Computed properties of V4MoIr5 (P4/mmm)

This crystal was built from V4CrIr5 (P4/mmm) by replacing Cr by Mo.

Structure relaxed by r2SCAN in the program VASP. Relaxed separately: PBEsol (VASP) and the machine-learned potential MACE-MPA-0.

Computing times, on virtual CPUs of a shared Intel Xeon server
Method | k-points | One run
r2SCAN (VASP) | 12×12×2 | not given
r2SCAN (GPAW) | 12×12×2 | 3.8 min on 8 CPUs
PBEsol (VASP) | 12×12×2 | not given
TM (VASP) | 12×12×2 | not given
MACE-MPA-0 | n/a | under 1 s on 1 CPU
One run is the wall time to compute the 10-atom cell from scratch, at fixed geometry with those k-points, plus any analysis of its bands, orbitals and charges, which differs between methods.

The density of states is a broadened average over interpolated bands, and can be 20% or more from the value at the Fermi level itself.

The crystal is tetragonal (P4/mmm). Its primitive cell in POSCAR format:
V4MoIr5
1.0
2.7438 0 0
0 2.7438 0
0 0 18.4928
V Mo Ir
4 1 5
Direct
0 0 0.2044
0 0 0.7956
0 0 0.4016
0 0 0.5984
0 0 0
0.5 0.5 0.5
0.5 0.5 0.1056
0.5 0.5 0.8944
0.5 0.5 0.3033
0.5 0.5 0.6967

Property | Method and value
Formation energy (eV/atom) | r2SCAN gives −0.520, PBEsol gives −0.469, MACE-MPA-0 gives −0.450
Volume per atom (Å³) | r2SCAN gives 13.92, PBEsol gives 13.69, MACE-MPA-0 gives 14.04
Bulk modulus (GPa) | MACE-MPA-0 gives 269
Density of states at E_F (states/eV per atom) | r2SCAN gives 0.96, PBEsol gives 1.01

It has no band gap in r2SCAN, and the states at the Fermi level are mainly V d and Ir d.

At 0 K, MACE-MPA-0 finds no imaginary vibration at the zone centre.